Relaxed structures: ZrTaMo2S8

Biaxial strain was applied to ZrTaMo2S8 in the (010) plane. Positive strain is tensile. Indices refer to the conventional cell of the ordered crystal (Pmm2). The atoms and the rest of the lattice relaxed, so that the only stress is the imposed one.

ZrTaMo2S8 (Pmm2), relaxed in r2SCAN+rVV10 (VASP):
{"group": "Pmm2", "cell": {"a": 3.301, "b": 12.271, "c": 5.772}, "sites": [["Mo", "1b", 0, 0.5, 0.3367], ["Mo", "1c", 0.5, 0, 0.1663], ["S", "2g", 0, 0.123, 0.3313], ["S", "2g", 0, 0.3677, 0.6517], ["S", "2h", 0.5, 0.1255, 0.839], ["S", "2h", 0.5, 0.3754, 0.1812], ["Ta", "1a", 0, 0, 0.6728], ["Zr", "1d", 0.5, 0.5, 0.8178]]}

ZrTaMo2S8 (Pmm2), relaxed in rev-vdW-DF2 (VASP):
{"group": "Pmm2", "cell": {"a": 3.291, "b": 12.155, "c": 5.751}, "sites": [["Mo", "1b", 0, 0.5, 0.3339], ["Mo", "1c", 0.5, 0, 0.1666], ["S", "2g", 0, 0.1255, 0.3311], ["S", "2g", 0, 0.3659, 0.6512], ["S", "2h", 0.5, 0.1279, 0.8395], ["S", "2h", 0.5, 0.3728, 0.1816], ["Ta", "1a", 0, 0, 0.6719], ["Zr", "1d", 0.5, 0.5, 0.8206]]}

ZrTaMo2S8 (Pmm2), -1% biaxial strain in the (010) plane, relaxed in r2SCAN+rVV10 (VASP):
{"group": "Pmm2", "cell": {"a": 3.268, "b": 12.307, "c": 5.712}, "sites": [["Mo", "1b", 0, 0.5, 0.3374], ["Mo", "1c", 0.5, 0, 0.1664], ["S", "2g", 0, 0.1236, 0.3315], ["S", "2g", 0, 0.3668, 0.6523], ["S", "2h", 0.5, 0.1261, 0.8391], ["S", "2h", 0.5, 0.3752, 0.1804], ["Ta", "1a", 0, 0, 0.673], ["Zr", "1d", 0.5, 0.5, 0.8167]]}

ZrTaMo2S8 (Pmm2), -1% biaxial strain in the (010) plane, relaxed in rev-vdW-DF2 (VASP):
{"group": "Pmm2", "cell": {"a": 3.258, "b": 12.207, "c": 5.694}, "sites": [["Mo", "1b", 0, 0.5, 0.3346], ["Mo", "1c", 0.5, 0, 0.1669], ["S", "2g", 0, 0.1261, 0.3312], ["S", "2g", 0, 0.3651, 0.652], ["S", "2h", 0.5, 0.1283, 0.8396], ["S", "2h", 0.5, 0.3727, 0.1808], ["Ta", "1a", 0, 0, 0.6717], ["Zr", "1d", 0.5, 0.5, 0.8195]]}

ZrTaMo2S8 (Pmm2), +1% biaxial strain in the (010) plane, relaxed in r2SCAN+rVV10 (VASP):
{"group": "Pmm2", "cell": {"a": 3.334, "b": 12.221, "c": 5.827}, "sites": [["Mo", "1b", 0, 0.5, 0.335], ["Mo", "1c", 0.5, 0, 0.1659], ["S", "2g", 0, 0.1227, 0.331], ["S", "2g", 0, 0.3687, 0.6511], ["S", "2h", 0.5, 0.1251, 0.8386], ["S", "2h", 0.5, 0.3753, 0.1825], ["Ta", "1a", 0, 0, 0.6723], ["Zr", "1d", 0.5, 0.5, 0.8204]]}

ZrTaMo2S8 (Pmm2), +1% biaxial strain in the (010) plane, relaxed in rev-vdW-DF2 (VASP):
{"group": "Pmm2", "cell": {"a": 3.324, "b": 12.084, "c": 5.809}, "sites": [["Mo", "1b", 0, 0.5, 0.3334], ["Mo", "1c", 0.5, 0, 0.1663], ["S", "2g", 0, 0.1252, 0.3308], ["S", "2g", 0, 0.3665, 0.6506], ["S", "2h", 0.5, 0.1276, 0.8392], ["S", "2h", 0.5, 0.3727, 0.1826], ["Ta", "1a", 0, 0, 0.6717], ["Zr", "1d", 0.5, 0.5, 0.8221]]}

ZrTaMo2S8 (Pmm2), +2% biaxial strain in the (010) plane, relaxed in r2SCAN+rVV10 (VASP):
{"group": "Pmm2", "cell": {"a": 3.367, "b": 12.167, "c": 5.885}, "sites": [["Mo", "1b", 0, 0.5, 0.3338], ["Mo", "1c", 0.5, 0, 0.1657], ["S", "2g", 0, 0.1224, 0.3307], ["S", "2g", 0, 0.3695, 0.6504], ["S", "2h", 0.5, 0.1248, 0.8382], ["S", "2h", 0.5, 0.3752, 0.1838], ["Ta", "1a", 0, 0, 0.6718], ["Zr", "1d", 0.5, 0.5, 0.8225]]}

ZrTaMo2S8 (Pmm2), +2% biaxial strain in the (010) plane, relaxed in rev-vdW-DF2 (VASP):
{"group": "Pmm2", "cell": {"a": 3.357, "b": 12.013, "c": 5.866}, "sites": [["Mo", "1b", 0, 0.5, 0.3331], ["Mo", "1c", 0.5, 0, 0.166], ["S", "2g", 0, 0.125, 0.3306], ["S", "2g", 0, 0.367, 0.65], ["S", "2h", 0.5, 0.1274, 0.839], ["S", "2h", 0.5, 0.3726, 0.1834], ["Ta", "1a", 0, 0, 0.6714], ["Zr", "1d", 0.5, 0.5, 0.8232]]}

ZrTaMo2S8 (Pmm2), +2% biaxial strain in the (010) plane, other dimensions held, relaxed in r2SCAN+rVV10 (VASP):
{"group": "Pmm2", "cell": {"a": 3.367, "b": 12.267, "c": 5.885}, "sites": [["Mo", "1b", 0, 0.5, 0.3337], ["Mo", "1c", 0.5, 0, 0.1657], ["S", "2g", 0, 0.1215, 0.3308], ["S", "2g", 0, 0.3704, 0.6504], ["S", "2h", 0.5, 0.1239, 0.8382], ["S", "2h", 0.5, 0.3762, 0.1837], ["Ta", "1a", 0, 0, 0.6719], ["Zr", "1d", 0.5, 0.5, 0.8225]]}

ZrTaMo2S8 (Pmm2), +2% biaxial strain in the (010) plane, other dimensions held, relaxed in rev-vdW-DF2 (VASP):
{"group": "Pmm2", "cell": {"a": 3.357, "b": 12.153, "c": 5.866}, "sites": [["Mo", "1b", 0, 0.5, 0.3334], ["Mo", "1c", 0.5, 0, 0.1658], ["S", "2g", 0, 0.1237, 0.3304], ["S", "2g", 0, 0.3682, 0.6504], ["S", "2h", 0.5, 0.1261, 0.8387], ["S", "2h", 0.5, 0.374, 0.1837], ["Ta", "1a", 0, 0, 0.6713], ["Zr", "1d", 0.5, 0.5, 0.8232]]}
